Relaxed structures: GaAlNAs

One point defect at a time was put into GaAlNAs: N vacancy; As vacancy. The perfect cell has 28 atoms. Its lattice was held, and the atoms relaxed.

A neutral N vacancy in GaAlNAs (R3m), 28-atom cell, relaxed in PBEsol (VASP):
{"group": "R3", "cell": {"a": 9.262, "c": 18.099}, "sites": [["Al", "3a", 0, 0, 0.0917], ["Al", "9b", 0.0388, 0.8071, 0.7549], ["Al", "9b", 0.1105, 0.3863, 0.0936], ["As", "3a", 0, 0, 0.9535], ["As", "9b", 0.034, 0.8462, 0.6159], ["As", "9b", 0.1425, 0.4183, 0.9556], ["Ga", "3a", 0, 0, 0.4649], ["Ga", "9b", 0.0544, 0.809, 0.2251], ["Ga", "9b", 0.1473, 0.4184, 0.5561], ["N", "9b", 0.0333, 0.8123, 0.1161], ["N", "9b", 0.1445, 0.4454, 0.448]]}

A neutral As vacancy in GaAlNAs (R3m), 28-atom cell, relaxed in PBEsol (VASP):
{"group": "R3", "cell": {"a": 9.262, "c": 18.099}, "sites": [["Al", "3a", 0, 0, 0.3919], ["Al", "9b", 0.0492, 0.8098, 0.0369], ["Al", "9b", 0.1372, 0.4273, 0.3728], ["As", "9b", 0.0743, 0.8182, 0.8997], ["As", "9b", 0.1447, 0.4081, 0.235], ["Ga", "3a", 0, 0, 0.8389], ["Ga", "9b", 0.0693, 0.8178, 0.5102], ["Ga", "9b", 0.1808, 0.0323, 0.1704], ["N", "3a", 0, 0, 0.7294], ["N", "9b", 0.0507, 0.8148, 0.3986], ["N", "9b", 0.1471, 0.4322, 0.7275]]}
